Relaxed structures: Y8SnSb3Te4

One point defect at a time was put into Y8SnSb3Te4: Y vacancy (next to 3 Sb and 3 Te); Sb vacancy; Te-on-Sb antisite. The perfect cell has 32 atoms. Its lattice was held, and the atoms relaxed.

Y8SnSb3Te4 (R-3m), relaxed in PBEsol:
{"group": "R-3m", "cell": {"a": 8.645, "c": 21.161}, "sites": [["Sb", "9e", 0, 0.5, 0], ["Sn", "3a", 0, 0, 0], ["Te", "3b", 0, 0, 0.5], ["Te", "9d", 0, 0.5, 0.5], ["Y", "6c", 0, 0, 0.2534], ["Y", "18h", 0.0025, 0.5012, 0.7464]]}

A neutral Y vacancy (next to 3 Sb and 3 Te) in Y8SnSb3Te4 (R-3m), 32-atom cell, relaxed in r2SCAN:
{"group": "R3m", "cell": {"a": 8.767, "c": 43.02}, "sites": [["Sb", "9b", 0.167, 0.334, 0.3336], ["Sb", "9b", 0.1685, 0.337, 0.8326], ["Sn", "3a", 0, 0, 0.5001], ["Sn", "3a", 0, 0, 0], ["Te", "3a", 0, 0, 0.2501], ["Te", "3a", 0, 0, 0.75], ["Te", "9b", 0.001, 0.5005, 0.25], ["Te", "9b", 0.1668, 0.3336, 0.0835], ["Y", "3a", 0, 0, 0.3744], ["Y", "3a", 0, 0, 0.6272], ["Y", "3a", 0, 0, 0.8719], ["Y", "9b", 0.0016, 0.5008, 0.8717], ["Y", "9b", 0.0018, 0.5009, 0.1273], ["Y", "9b", 0.0033, 0.5016, 0.6274], ["Y", "9b", 0.1699, 0.3399, 0.7072]]}

A neutral Y vacancy (next to 3 Sb and 3 Te) in Y8SnSb3Te4 (R-3m), 32-atom cell, relaxed in PBEsol:
{"group": "R3m", "cell": {"a": 8.645, "c": 42.322}, "sites": [["Sb", "9b", 0.1667, 0.3334, 0.3337], ["Sb", "9b", 0.1713, 0.3425, 0.832], ["Sn", "3a", 0, 0, 0.5001], ["Sn", "3a", 0, 0, 0], ["Te", "3a", 0, 0, 0.2501], ["Te", "3a", 0, 0, 0.75], ["Te", "9b", 0.0039, 0.502, 0.7509], ["Te", "9b", 0.167, 0.3339, 0.5831], ["Y", "3a", 0, 0, 0.3753], ["Y", "3a", 0, 0, 0.6267], ["Y", "3a", 0, 0, 0.8713], ["Y", "9b", 0.0007, 0.5004, 0.1269], ["Y", "9b", 0.0013, 0.5006, 0.8723], ["Y", "9b", 0.0023, 0.5012, 0.6269], ["Y", "9b", 0.1692, 0.3384, 0.7075]]}

A neutral Sb vacancy in Y8SnSb3Te4 (R-3m), 32-atom cell, relaxed in r2SCAN:
{"group": "C2/m", "cell": {"a": 15.184, "b": 8.767, "c": 15.207, "beta": 109.44}, "sites": [["Sb", "2b", 0, 0.5, 0], ["Sb", "4e", 0.25, 0.25, 0], ["Sb", "4f", 0.25, 0.25, 0.5], ["Sn", "2a", 0, 0, 0], ["Sn", "2d", 0, 0.5, 0.5], ["Te", "4i", 0.2479, 0.5, 0.7452], ["Te", "4i", 0.2488, 0, 0.7488], ["Te", "8j", 0, 0.2488, 0.2514], ["Y", "4i", 0.1252, 0, 0.8812], ["Y", "4i", 0.1261, 0.5, 0.3831], ["Y", "4i", 0.1267, 0.5, 0.8796], ["Y", "4i", 0.1275, 0, 0.3822], ["Y", "8j", 0.1205, 0.2493, 0.616], ["Y", "8j", 0.1225, 0.2469, 0.1198]]}

A neutral Sb vacancy in Y8SnSb3Te4 (R-3m), 32-atom cell, relaxed in PBEsol:
{"group": "C2/m", "cell": {"a": 14.974, "b": 8.645, "c": 14.964, "beta": 109.48}, "sites": [["Sb", "2b", 0, 0.5, 0], ["Sb", "4e", 0.25, 0.25, 0], ["Sb", "4f", 0.25, 0.25, 0.5], ["Sn", "2a", 0, 0, 0], ["Sn", "2d", 0, 0.5, 0.5], ["Te", "4i", 0.2476, 0.5, 0.7444], ["Te", "4i", 0.2491, 0, 0.749], ["Te", "8j", 0.0001, 0.2491, 0.2513], ["Y", "4i", 0.1251, 0, 0.8796], ["Y", "4i", 0.1261, 0.5, 0.3815], ["Y", "4i", 0.1265, 0.5, 0.8784], ["Y", "4i", 0.1265, 0, 0.3813], ["Y", "8j", 0.1207, 0.2479, 0.6172], ["Y", "8j", 0.1233, 0.2473, 0.1212]]}

A neutral Te-on-Sb antisite in Y8SnSb3Te4 (R-3m), 32-atom cell, relaxed in r2SCAN:
{"group": "C2/m", "cell": {"a": 15.184, "b": 8.767, "c": 15.207, "beta": 109.44}, "sites": [["Sb", "2b", 0, 0.5, 0], ["Sb", "4e", 0.25, 0.25, 0], ["Sb", "4f", 0.25, 0.25, 0.5], ["Sn", "2a", 0, 0, 0], ["Sn", "2d", 0, 0.5, 0.5], ["Te", "2c", 0, 0, 0.5], ["Te", "4i", 0.2493, 0, 0.7493], ["Te", "4i", 0.2495, 0, 0.2485], ["Te", "8j", 0, 0.2492, 0.7493], ["Y", "4i", 0.1257, 0.5, 0.3817], ["Y", "4i", 0.1257, 0, 0.882], ["Y", "4i", 0.1268, 0.5, 0.8813], ["Y", "4i", 0.13, 0, 0.3801], ["Y", "8j", 0.1217, 0.248, 0.1181], ["Y", "8j", 0.1238, 0.257, 0.6194]]}

A neutral Te-on-Sb antisite in Y8SnSb3Te4 (R-3m), 32-atom cell, relaxed in PBEsol:
{"group": "C2/m", "cell": {"a": 14.974, "b": 8.645, "c": 14.964, "beta": 109.48}, "sites": [["Sb", "2b", 0, 0.5, 0], ["Sb", "4e", 0.25, 0.25, 0], ["Sb", "4f", 0.25, 0.25, 0.5], ["Sn", "2a", 0, 0, 0], ["Sn", "2d", 0, 0.5, 0.5], ["Te", "2c", 0, 0, 0.5], ["Te", "4i", 0.2494, 0, 0.7495], ["Te", "4i", 0.2495, 0, 0.2486], ["Te", "8j", 0, 0.2493, 0.7495], ["Y", "4i", 0.1256, 0.5, 0.3803], ["Y", "4i", 0.1256, 0, 0.8806], ["Y", "4i", 0.1264, 0.5, 0.88], ["Y", "4i", 0.129, 0, 0.379], ["Y", "8j", 0.1224, 0.2485, 0.1195], ["Y", "8j", 0.1242, 0.2556, 0.6206]]}
